Relaxed structures: ZrV2O6H2

Sheets with different numbers of (0001) layers were taken from layered ZrV2O6H2, stacked as in the bulk. Indices refer to the conventional cell of the ordered crystal (P-3m1). Each sheet stands free in vacuum, and its atoms and in-plane lattice relaxed.

A sheet of ZrV2O6H2 (P-3m1), 1 layer, relaxed in PBE+D3(BJ) (GPAW):
11
Lattice="5.7763 0 0 -2.8882 5.0025 0 0 0 19.5123" pbc="T T F"
H 0 3.335 6.47
V 0 3.335 8.102
O 0 1.704 8.551
O -1.413 4.151 8.551
O 1.413 4.151 8.551
Zr 0 0 9.756
O 1.475 0.852 10.961
O 4.301 0.852 10.961
O 2.888 3.299 10.961
V 2.888 1.667 11.41
H 2.888 1.667 13.043

A sheet of ZrV2O6H2 (P-3m1), 2 layers, relaxed in PBE+D3(BJ) (GPAW):
22
Lattice="5.781 0 0 -2.8905 5.0065 0 0 0 25.0165" pbc="T T F"
H 0 3.338 6.399
V 0 3.338 8.03
O 0 1.705 8.474
O -1.414 4.154 8.474
O 1.414 4.154 8.474
Zr 0 0 9.676
O 1.479 0.854 10.873
O 4.302 0.854 10.873
O 2.891 3.298 10.873
V 2.891 1.669 11.323
H 0 3.338 12.06
H 2.891 1.669 12.957
V 0 3.338 13.694
O 0 1.708 14.143
O -1.411 4.153 14.143
O 1.411 4.153 14.143
Zr 0 0 15.34
O 1.476 0.852 16.542
O 4.305 0.852 16.542
O 2.891 3.302 16.542
V 2.891 1.669 16.986
H 2.891 1.669 18.618
